Magnetic moments of BaCaMnF6 (Aea2)

The starting structure is that of BaSrPdF6 (Aea2), with Pd replaced by Mn, and Sr replaced by Ca.

VASP relaxed the atoms and the lattice in PBE+U, with PBE PAW potentials (F, Ca_pv, Mn_pv, Ba_sv_GW), a 520 eV cutoff, Gaussian smearing of 0.05 eV, U = 3.9 eV on Mn d and 4×4×4 k-points along the computed cell's own vectors. r2SCAN was run once at that geometry, with no U, from the same starting spins. The spins are collinear and spin–orbit coupling is left out, so no moment has an orbital part. An atom's moment is the part within a sphere round it, so the atoms' moments needn't add up to the cell's. In a test, such moments on V to Ni lay typically 0.2 to 0.4 μB from measured ordered moments. In a test, a search of spin orders like the one below ended with antiparallel spins for three in four known antiferromagnets, and with parallel ones for seven in eight ferromagnets.

Computing times, on virtual CPUs of a shared server
Method | k-points | Work | Runs | Total CPU time
PBE+U (VASP) | 4×4×4 | 1 cell of 18 atoms, relaxed | 5 | 4.6 h
r2SCAN (VASP) | 4×4×4 | 1 cell of 18 atoms, fixed geometry | 1 | 2.3 h
A total includes any relaxation, mostly from another method's geometry, and further runs for band edges, spin states, other properties or references, whose cells and meshes can differ.

A machine-learned potential finds that the relaxed structure, once disturbed, distorts and gains about 25 meV per atom or more. The atoms moved far, or the cell changed much in shape, as it relaxed. So its bonds may not be those of the starting structure. The PBE+U formation energy is against the pure elements, each relaxed by the same method but with no U on Mn. It includes the fitted corrections of Wang et al. (2021) that the Materials Project uses: −0.462 eV for each F and −1.668 eV for each Mn. In a test on known compounds, such values lay typically 0.05 eV per atom from measured enthalpies, and over 0.18 in one case of ten. It doesn't show whether the crystal is stable against other compounds.

The crystal is orthorhombic (Aea2). Its 18-atom cell in fractional coordinates:
a, b, c = 5.755, 9.063, 9.063 Å; α, β, γ = 36.97°, 90°, 90°
F 0.7424 0.5122 0.0138
F 0.2576 0.0138 0.5122
F 0.2424 0.5138 0.0122
F 0.7576 0.0122 0.5138
F 0.6759 0.8977 0.2505
F 0.3241 0.2505 0.8977
F 0.1759 0.7505 0.3977
F 0.8241 0.3977 0.7505
F 0.2129 0.2017 0.6351
F 0.7871 0.6351 0.2017
F 0.7129 0.1351 0.7017
F 0.2871 0.7017 0.1351
Ca 0.5 0.3385 0.3385
Ca 0 0.8385 0.8385
Mn 0.5 0.9873 0.9873
Mn 0 0.4873 0.4873
Ba 0.5 0.6632 0.6632
Ba 0 0.1632 0.1632

Spin moments in μB, in the same order of atoms:
PBE+U: 0.00 0.00 0.00 0.00 0.02 0.02 −0.02 −0.02 −0.01 −0.01 0.01 0.01 0.00 0.00 4.67 −4.67 0.00 0.00
r2SCAN: 0.00 0.00 0.00 0.00 0.03 0.03 −0.03 −0.03 −0.02 −0.02 0.02 0.02 0.00 0.00 4.61 −4.61 0.00 0.00

Net spin moment of the 18-atom cell: PBE+U gives 0.00 μB, r2SCAN gives 0.00 μB
Formation energy: PBE+U gives −3.763 eV/atom
Volume: PBE+U gives 15.79 Å³ per atom

In PBE+U the state given has antiparallel spins that cancel, and a gap at the computed k-points. Its spins started with sizes of 5 μB on Mn. The crystal was first relaxed from a start with parallel spins, and one other pattern of signs was then tried at that geometry. That lay 3 meV per atom of Mn below the first state, so it was relaxed in its turn and is the one given. The first had parallel spins, with a net moment of 10.00 μB for this cell. So small a difference leaves the true order open. The relaxation kept the symmetry of the atoms and their starting spins. Any distortions of under 0.02 Å were then averaged out.